Computed properties of Au6SnGe (Pmm2)

Au6SnGe was built from Cu6SnGe (Pmm2; itself made from Cu3Sn by substitution) by replacing Cu by Au.

How was it computed?
Structure relaxed by PBE in the program GPAW. Relaxed separately: the machine-learned potential PET-OMAD-S.

Computing times, on virtual CPUs of a shared server
Method | k-points | One run
PBE (GPAW) | 9×7×8 | 2.4 min on 6 CPUs
PET-OMAD-S | n/a | under 1 s on 1 CPU
One run is the wall time to compute the 8-atom cell from scratch, at fixed geometry with those k-points, plus any analysis of its bands, orbitals and charges, which differs between methods.

The density of states is a broadened average over interpolated bands, and can be 20% or more from the value at the Fermi level itself.

Where are the atoms?
data_Au6SnGe
_symmetry_space_group_name_H-M 'Pmm2'
_symmetry_Int_Tables_number 25
_cell_length_a 5.025
_cell_length_b 5.971
_cell_length_c 5.087
_cell_angle_alpha 90
_cell_angle_beta 90
_cell_angle_gamma 90
loop_
_atom_site_label
_atom_site_fract_x
_atom_site_fract_y
_atom_site_fract_z
Au1 0.5 0 0.3358
Au2 0 0.255 0.1657
Au3 0.5 0.2529 0.8384
Au4 0 0.5 0.6616
Ge1 0.5 0.5 0.3264
Sn1 0 0 0.6681

What does the calculation predict?
Formation energy (eV/atom): PBE gives −0.018, PET-OMAD-S gives −0.020
Volume per atom (Å³): PBE gives 19.08, PET-OMAD-S gives 17.79
Bulk modulus (GPa): PET-OMAD-S gives 126
Density of states at E_F (states/eV per atom): PBE gives 0.29

It has no band gap in PBE, and the states at the Fermi level are mainly Au d and Au s.

What is known of its stability?
At 0 K, PET-OMAD-S finds no imaginary vibration in a supercell of 64 atoms.